Relaxed structures: CdSnSb2

The amount of In in strained CdSnSb2 was varied, by putting it in place of one Sn atom in cells of 32 and 16 atoms. In each cell the atoms and the lattice normal to the strained plane relaxed.

CdSnSb2 (I-42d), under +0.75% of biaxial strain in the (001) plane, relaxed in r2SCAN+D3(BJ) (VASP):
{"group": "I-42d", "cell": {"a": 6.545, "c": 12.865}, "sites": [["Cd", "4a", 0, 0, 0], ["Sb", "8d", 0.2483, 0.75, 0.125], ["Sn", "4b", 0, 0, 0.5]]}

CdSnSb2 (I-42d), under +0.75% of biaxial strain in the (001) plane, relaxed in LDA (CP2K):
{"group": "I-42d", "cell": {"a": 6.545, "c": 12.547}, "sites": [["Cd", "4a", 0, 0, 0], ["Sb", "8d", 0.2485, 0.75, 0.125], ["Sn", "4b", 0, 0, 0.5]]}

In substituting for Sn in CdSnSb2 (I-42d), under +0.75% of biaxial strain in the (001) plane, 12.5% In, relaxed in PBEsol (VASP) (doubtful):
{"group": "I-4", "cell": {"a": 9.256, "c": 25.611}, "sites": [["Cd", "4e", 0, 0, 0.2516], ["Cd", "4f", 0, 0.5, 0.5028], ["Cd", "8g", 0.2456, 0.7509, 0.3746], ["In", "2d", 0, 0.5, 0.75], ["Sb", "8g", 0.0013, 0.7452, 0.4389], ["Sb", "8g", 0.0017, 0.2472, 0.1879], ["Sb", "8g", 0.0017, 0.2501, 0.6874], ["Sb", "8g", 0.0024, 0.7502, 0.936], ["Sn", "2a", 0, 0, 0], ["Sn", "2b", 0, 0, 0.5], ["Sn", "2c", 0, 0.5, 0.25], ["Sn", "8g", 0.2477, 0.2491, 0.3747]]}

In substituting for Sn in CdSnSb2 (I-42d), under +0.75% of biaxial strain in the (001) plane, 12.5% In, relaxed in LDA (CP2K):
{"group": "I-4", "cell": {"a": 9.256, "c": 24.928}, "sites": [["Cd", "4e", 0, 0, 0.2519], ["Cd", "4f", 0, 0.5, 0.5025], ["Cd", "8g", 0.2463, 0.7518, 0.3745], ["In", "2d", 0, 0.5, 0.75], ["Sb", "8g", 0.0002, 0.7496, 0.6875], ["Sb", "8g", 0.0005, 0.7467, 0.4388], ["Sb", "8g", 0.0008, 0.2484, 0.1878], ["Sb", "8g", 0.001, 0.7511, 0.9362], ["Sn", "2a", 0, 0, 0], ["Sn", "2b", 0, 0, 0.5], ["Sn", "2c", 0, 0.5, 0.25], ["Sn", "8g", 0.2476, 0.2493, 0.3748]]}

In substituting for Sn in CdSnSb2 (I-42d), under +0.75% of biaxial strain in the (001) plane, 25% In, relaxed in PBEsol (VASP) (doubtful):
16
Lattice="-3.2724 -3.2724 -6.4033 3.2724 3.2724 -6.4033 6.5449 -6.5449 0" pbc="T T T"
Cd 3.272 -6.545 -9.567
In 6.545 -3.272 -9.587
Sb 4.892 -4.905 -8.001
Sb 1.672 -1.622 -8.019
Sn 6.521 -6.56 -6.399
Sn 0.024 -6.53 -6.399
Cd 3.246 -3.299 -6.407
Cd -3.246 -3.245 -6.407
Sb 1.647 -4.893 -4.78
Sb 8.178 -4.871 -4.817
Sb -1.647 -1.651 -4.78
Sb 4.912 -1.674 -4.817
Cd 0 -3.272 -3.245
Sn 3.272 0 -3.208
Sb 4.925 -4.913 -1.598
Sb 1.6 -1.65 -1.615

In substituting for Sn in CdSnSb2 (I-42d), under +0.75% of biaxial strain in the (001) plane, 25% In, relaxed in r2SCAN+D3(BJ) (VASP):
16
Lattice="-3.2724 -3.2724 -6.4195 3.2724 3.2724 -6.4195 6.5449 -6.5449 0" pbc="T T T"
Cd 3.272 -6.545 -9.592
In 6.545 -3.272 -9.613
Sb 4.904 -4.907 -8.018
Sb 1.658 -1.624 -8.038
Cd 3.292 -9.794 -6.423
Sn 6.518 -6.564 -6.416
Sn 0.027 -6.526 -6.416
Cd 3.253 -3.296 -6.423
Sb 4.899 -8.189 -4.795
Sb 1.646 -4.901 -4.795
Sb 8.174 -4.889 -4.828
Sb 4.916 -1.655 -4.828
Cd 0 -3.272 -3.251
Sn 3.272 0 -3.218
Sb 4.913 -4.91 -1.599
Sb 1.615 -1.648 -1.619

In substituting for Sn in CdSnSb2 (I-42d), under +0.75% of biaxial strain in the (001) plane, 25% In, relaxed in LDA (CP2K):
16
Lattice="-3.2724 -3.2724 -6.2642 3.2724 3.2724 -6.2642 6.5449 -6.5449 0" pbc="T T T"
Cd 3.272 -6.545 -9.36
In 6.545 -3.272 -9.379
Sb 4.9 -4.911 -7.822
Sb 1.656 -1.624 -7.845
Sn 6.521 -6.562 -6.261
Sn 0.024 -6.528 -6.261
Cd 3.248 -3.296 -6.268
Cd -3.248 -3.249 -6.268
Sb 1.641 -4.901 -4.678
Sb 8.176 -4.887 -4.713
Sb 4.913 -1.657 -4.713
Sb -1.641 -1.644 -4.678
Cd 0 -3.272 -3.173
Sn 3.272 0 -3.141
Sb 4.917 -4.907 -1.558
Sb 1.616 -1.648 -1.581
